Relaxed structures: Ga8P2As5Sb

In Ga8P2As5Sb, one Ga atom in 16 (site 5 of 8) was replaced by Al, Si or Zn. All runs used one cell of 32 atoms, in which the atoms and the lattice relaxed.

Ga8P2As5Sb (Pm), relaxed in r2SCAN:
{"group": "Pm", "cell": {"a": 6.928, "b": 3.998, "c": 13.181, "beta": 90.01}, "sites": [["As", "1a", 0.162, 0, 0.5639], ["As", "1b", 0.3355, 0.5, 0.8085], ["As", "1b", 0.3358, 0.5, 0.3189], ["As", "1b", 0.6701, 0.5, 0.5623], ["As", "1b", 0.6707, 0.5, 0.0619], ["Ga", "1a", 0.1577, 0, 0.7512], ["Ga", "1a", 0.1597, 0, 0.2625], ["Ga", "1a", 0.8223, 0, 0.991], ["Ga", "1a", 0.8312, 0, 0.4953], ["Ga", "1b", 0.3342, 0.5, 0.5049], ["Ga", "1b", 0.3485, 0.5, 0.9938], ["Ga", "1b", 0.6724, 0.5, 0.2518], ["Ga", "1b", 0.6742, 0.5, 0.7489], ["P", "1a", 0.8299, 0, 0.314], ["P", "1a", 0.83, 0, 0.8101], ["Sb", "1a", 0.1658, 0, 0.0649]]}

Ga8P2As5Sb (Pm), relaxed in PBEsol:
{"group": "Pm", "cell": {"a": 6.915, "b": 3.99, "c": 13.143, "beta": 90.02}, "sites": [["As", "1a", 0.1617, 0, 0.5639], ["As", "1b", 0.3355, 0.5, 0.8084], ["As", "1b", 0.336, 0.5, 0.3189], ["As", "1b", 0.6704, 0.5, 0.5622], ["As", "1b", 0.6715, 0.5, 0.062], ["Ga", "1a", 0.1571, 0, 0.7514], ["Ga", "1a", 0.1592, 0, 0.2628], ["Ga", "1a", 0.8225, 0, 0.9908], ["Ga", "1a", 0.8311, 0, 0.4949], ["Ga", "1b", 0.3342, 0.5, 0.5052], ["Ga", "1b", 0.3489, 0.5, 0.9939], ["Ga", "1b", 0.6725, 0.5, 0.2518], ["Ga", "1b", 0.6745, 0.5, 0.749], ["P", "1a", 0.8294, 0, 0.3137], ["P", "1a", 0.8297, 0, 0.81], ["Sb", "1a", 0.1658, 0, 0.065]]}

Al substituting for Ga (site 5 of 8) in Ga8P2As5Sb (Pm), 1 in 16, relaxed in r2SCAN:
32
Lattice="-6.9302 -3.9986 0.0012 6.9302 -3.9986 -0.0012 -0.0022 -3.9986 13.1813" pbc="T T T"
As -2.282 -5.998 0.818
As -2.281 -1.999 0.815
Sb -5.782 -3.999 0.855
Sb 1.148 -3.998 0.853
Ga -2.27 -5.998 3.323
Ga 4.662 -5.998 3.316
Ga 1.108 -7.996 3.457
Ga 1.108 -4 3.457
P -1.177 -7.998 4.14
P -1.177 -3.998 4.14
As -4.604 -5.998 4.204
As 2.332 -5.998 4.205
Ga -1.17 -8 6.531
Ga -1.17 -3.996 6.531
Ga -4.619 -5.998 6.656
Al 2.312 -5.998 6.657
As 1.121 -7.997 7.434
As -2.289 -5.998 7.411
As 4.639 -5.998 7.411
As 1.121 -3.999 7.434
Ga 1.09 -7.999 9.902
Ga -2.26 -5.998 9.871
Ga 4.672 -5.998 9.87
Ga 1.09 -3.997 9.902
P -1.181 -7.997 10.678
As -4.606 -5.998 10.659
As 2.323 -5.998 10.658
P -1.181 -3.999 10.678
Ga 2.413 -9.997 13.1
Ga -1.234 -7.998 13.062
Ga 5.696 -7.997 13.061
Ga 2.414 -5.998 13.099

Al substituting for Ga (site 5 of 8) in Ga8P2As5Sb (Pm), 1 in 16, relaxed in PBEsol:
32
Lattice="-6.9186 -3.9912 0.0014 6.9186 -3.9912 -0.0014 -0.0026 -3.9912 13.1443" pbc="T T T"
As -2.273 -5.987 0.817
As -2.272 -1.996 0.814
Sb -5.772 -3.992 0.854
Sb 1.146 -3.99 0.853
Ga -2.266 -5.987 3.313
Ga 4.656 -5.987 3.306
Ga 1.103 -7.981 3.452
Ga 1.103 -3.993 3.452
P -1.178 -7.983 4.124
P -1.178 -3.991 4.124
As -4.596 -5.987 4.192
As 2.331 -5.987 4.191
Ga -1.17 -7.985 6.507
Ga -1.17 -3.989 6.507
Ga -4.611 -5.987 6.642
Al 2.307 -5.987 6.644
As 1.114 -7.984 7.414
As -2.283 -5.987 7.389
As 4.635 -5.987 7.39
As 1.114 -3.989 7.414
Ga -2.255 -5.987 9.844
Ga 4.666 -5.987 9.844
Ga 1.083 -7.985 9.878
Ga 1.083 -3.989 9.878
P -1.182 -7.982 10.647
As -4.599 -5.987 10.628
As 2.318 -5.987 10.623
P -1.182 -3.991 10.647
Ga -1.231 -7.983 13.023
Ga 5.687 -7.982 13.022
Ga 2.411 -9.978 13.065
Ga 2.413 -5.987 13.062

Si substituting for Ga (site 5 of 8) in Ga8P2As5Sb (Pm), 1 in 16, relaxed in r2SCAN:
32
Lattice="-6.8978 -4.0404 0.0082 6.8978 -4.0404 -0.0082 -0.0155 -4.0404 13.1005" pbc="T T T"
As -2.248 -6.061 0.794
As -2.247 -2.02 0.814
Sb 1.171 -4.056 0.867
Sb -5.727 -4.024 0.875
Ga -2.26 -6.061 3.284
Ga 4.644 -6.061 3.317
Ga 1.091 -8.091 3.476
Ga 1.091 -4.03 3.476
P -1.195 -8.073 4.101
P -1.195 -4.048 4.101
As -4.586 -6.061 4.173
As 2.286 -6.061 4.247
Ga -1.201 -8.056 6.466
Ga -1.201 -4.065 6.466
Ga -4.584 -6.061 6.606
Si 2.237 -6.061 6.631
As 4.561 -6.061 7.328
As 1.134 -8.072 7.357
As -2.27 -6.061 7.374
As 1.134 -4.049 7.357
Ga 1.086 -8.071 9.844
Ga -2.246 -6.061 9.829
Ga 4.625 -6.061 9.816
Ga 1.086 -4.05 9.844
P -1.186 -8.085 10.594
As -4.602 -6.061 10.57
As 2.289 -6.061 10.602
P -1.186 -4.036 10.594
Ga 2.405 -10.101 13.004
Ga -1.226 -8.08 12.985
Ga 5.672 -8.081 12.977
Ga 2.385 -6.061 13.047

Si substituting for Ga (site 5 of 8) in Ga8P2As5Sb (Pm), 1 in 16, relaxed in PBEsol:
32
Lattice="-6.8977 -4.0294 0.0073 6.8977 -4.0294 -0.0073 -0.0138 -4.0294 13.0652" pbc="T T T"
As -2.248 -6.044 0.791
As -2.243 -2.015 0.811
Sb -5.728 -4.011 0.874
Sb 1.169 -4.048 0.866
Ga -2.259 -6.044 3.274
Ga 4.647 -6.044 3.308
Ga 1.089 -8.067 3.472
Ga 1.089 -4.022 3.472
P -1.196 -8.049 4.084
P -1.196 -4.039 4.084
As -4.583 -6.044 4.157
As 2.293 -6.044 4.232
Ga -1.201 -8.032 6.444
Ga -1.201 -4.056 6.444
Ga -4.573 -6.044 6.592
Si 2.243 -6.044 6.618
As 1.126 -8.05 7.336
As 4.565 -6.044 7.306
As 1.126 -4.038 7.336
As -2.265 -6.044 7.359
Ga 1.081 -8.049 9.822
Ga -2.245 -6.044 9.813
Ga 4.627 -6.044 9.791
Ga 1.081 -4.04 9.822
As -4.602 -6.044 10.535
P -1.186 -8.065 10.564
As 2.29 -6.044 10.571
P -1.186 -4.023 10.564
Ga -1.222 -8.06 12.948
Ga 5.675 -8.058 12.941
Ga 2.412 -10.074 12.968
Ga 2.387 -6.044 13.015

Zn substituting for Ga (site 5 of 8) in Ga8P2As5Sb (Pm), 1 in 16, relaxed in r2SCAN:
32
Lattice="-6.9517 -3.953 0.0054 6.9517 -3.953 -0.0054 -0.0103 -3.953 13.2323" pbc="T T T"
As -2.294 -5.929 0.848
As -2.289 -1.976 0.838
Sb -5.827 -3.963 0.882
Sb 1.125 -3.943 0.876
Ga -2.28 -5.929 3.381
Ga 4.653 -5.929 3.351
Ga 1.111 -7.888 3.495
Ga 1.111 -3.971 3.495
P -1.174 -7.911 4.179
As -4.618 -5.929 4.246
As 2.35 -5.929 4.241
P -1.174 -3.947 4.179
Ga -1.164 -7.936 6.587
Ga -1.164 -3.923 6.587
Ga -4.663 -5.929 6.714
Zn 2.325 -5.929 6.671
As -2.313 -5.929 7.431
As 4.614 -5.929 7.431
As 1.115 -7.882 7.464
As 1.115 -3.977 7.464
Ga 1.071 -7.914 9.9
Ga -2.268 -5.929 9.883
Ga 4.699 -5.929 9.858
Ga 1.071 -3.945 9.9
P -1.186 -7.906 10.717
As -4.612 -5.929 10.699
As 2.344 -5.929 10.67
P -1.186 -3.953 10.717
Ga 2.444 -9.882 13.11
Ga -1.258 -7.907 13.082
Ga 5.694 -7.905 13.077
Ga 2.451 -5.929 13.083

Zn substituting for Ga (site 5 of 8) in Ga8P2As5Sb (Pm), 1 in 16, relaxed in PBEsol:
32
Lattice="-6.9384 -3.9413 0.0052 6.9384 -3.9413 -0.0052 -0.0098 -3.9413 13.1962" pbc="T T T"
As -2.283 -1.971 0.84
As -2.284 -5.912 0.851
Sb -5.818 -3.954 0.883
Sb 1.121 -3.929 0.878
Ga 4.646 -5.912 3.342
Ga -2.273 -5.912 3.373
Ga 1.107 -7.864 3.489
Ga 1.107 -3.96 3.489
P -1.172 -7.889 4.166
As -4.606 -5.912 4.237
As 2.349 -5.912 4.239
P -1.172 -3.935 4.166
Ga -1.161 -7.914 6.565
Ga -1.161 -3.91 6.565
Ga -4.655 -5.912 6.702
Zn 2.32 -5.912 6.657
As 1.113 -7.851 7.44
As -2.307 -5.912 7.406
As 4.598 -5.912 7.406
As 1.113 -3.973 7.44
Ga 4.694 -5.912 9.83
Ga 1.066 -7.89 9.875
Ga -2.261 -5.912 9.853
Ga 1.066 -3.934 9.875
As 2.343 -5.912 10.635
P -1.184 -7.883 10.686
As -4.602 -5.912 10.666
P -1.184 -3.941 10.686
Ga -1.256 -7.883 13.044
Ga 5.682 -7.882 13.039
Ga 2.451 -5.912 13.046
Ga 2.438 -9.853 13.076
